Monoclinic K3In2I5 from first principles

This crystal was built from Tl3In2I5 (C2/m) by replacing Tl by K.

How was it computed?
The DFT code relaxed the cell in HSE06, with the DFT code's soft PAW datasets, plane waves to 420 eV, Gaussian smearing of 0.02 eV. A copy was also relaxed with r2SCAN and the machine-learned potential PET-MAD-S 1.6.

Computing times, on virtual CPUs of a shared AMD EPYC server
Method | k-points | One run
HSE06 | 6×6×6 | 47 s on 16 CPUs
r2SCAN | 6×6×6 | 82 s on 2 CPUs
HSEsol | 3×3×3 | 57 s on 2 CPUs
PET-MAD-S 1.6 | n/a | under 1 s on 1 CPU
One run is the wall time to compute the 10-atom cell from scratch, at fixed geometry with those k-points, plus any analysis of its bands, orbitals and charges, which differs between methods.

Spin-orbit coupling is left out of the properties listed below, though the crystal holds I. The formation energy's elemental references include the I2 molecule.

Where are the atoms?
The crystal is monoclinic (C2/m). Its primitive cell in extended XYZ format, in Å:
10
Lattice="0 -5.0267 0 -8.3356 2.5133 -0.0082 -2.275 2.5133 -10.7343" pbc="T T T"
In -7.564 0 -4.312
In -3.047 0 -6.43
I -5.305 2.513 -5.371
I -9.115 0 -7.501
I -1.496 0 -3.242
I -4.549 0 -9.653
I -6.061 0 -1.09
K 0 0 0
K -3.786 -2.513 -2.168
K -6.825 2.513 -8.574

What does the calculation predict?
Property | Method and value
Band gap (eV) | HSE06 gives 3.13, r2SCAN gives 2.73
Formation energy (eV/atom) | HSE06 gives −1.243, r2SCAN gives −1.341, PET-MAD-S 1.6 gives −1.341
Volume per atom (Å³) | HSE06 gives 44.97, r2SCAN gives 43.98, PET-MAD-S 1.6 gives 43.65
Bulk modulus (GPa) | PET-MAD-S 1.6 gives 12
Harmonic-mean electron mass (m_e) | r2SCAN gives 0.604
Harmonic-mean hole mass (m_e) | r2SCAN gives 1.02

In HSE06 the gap is nearly direct.

What is known of its stability?
At 0 K, PBEsol in a DFT program finds no imaginary vibration at the zone centre.